Relaxed structures: PbO2

In PbO2, every Pb atom was replaced by Si, Ti or Sn. Each began in the structure of PbO2, and the atoms and the lattice relaxed within its symmetry.

PbO2 (Pbcn), relaxed in optB88-vdW (SIESTA) (doubtful: it relaxed to a cell whose proportions differ from the given one's by over 8%):
{"group": "Pbcn", "cell": {"a": 5.353, "b": 5.761, "c": 5.465}, "sites": [["O", "8d", 0.2453, 0.4407, 0.963], ["Pb", "4c", 0, 0.2805, 0.25]]}

SnO2 (Pbcn), relaxed in optB88-vdW (SIESTA):
{"group": "Pbcn", "cell": {"a": 4.861, "b": 5.834, "c": 5.339}, "sites": [["O", "8d", 0.2339, 0.4017, 0.9267], ["Sn", "4c", 0, 0.3266, 0.25]]}

SnO2 (Pbcn), held on the lattice of PbO2, relaxed in r2SCAN (VASP):
{"group": "Pbcn", "cell": {"a": 5.057, "b": 5.957, "c": 5.489}, "sites": [["O", "8d", 0.2191, 0.3837, 0.9197], ["Sn", "4c", 0, 0.3412, 0.25]]}
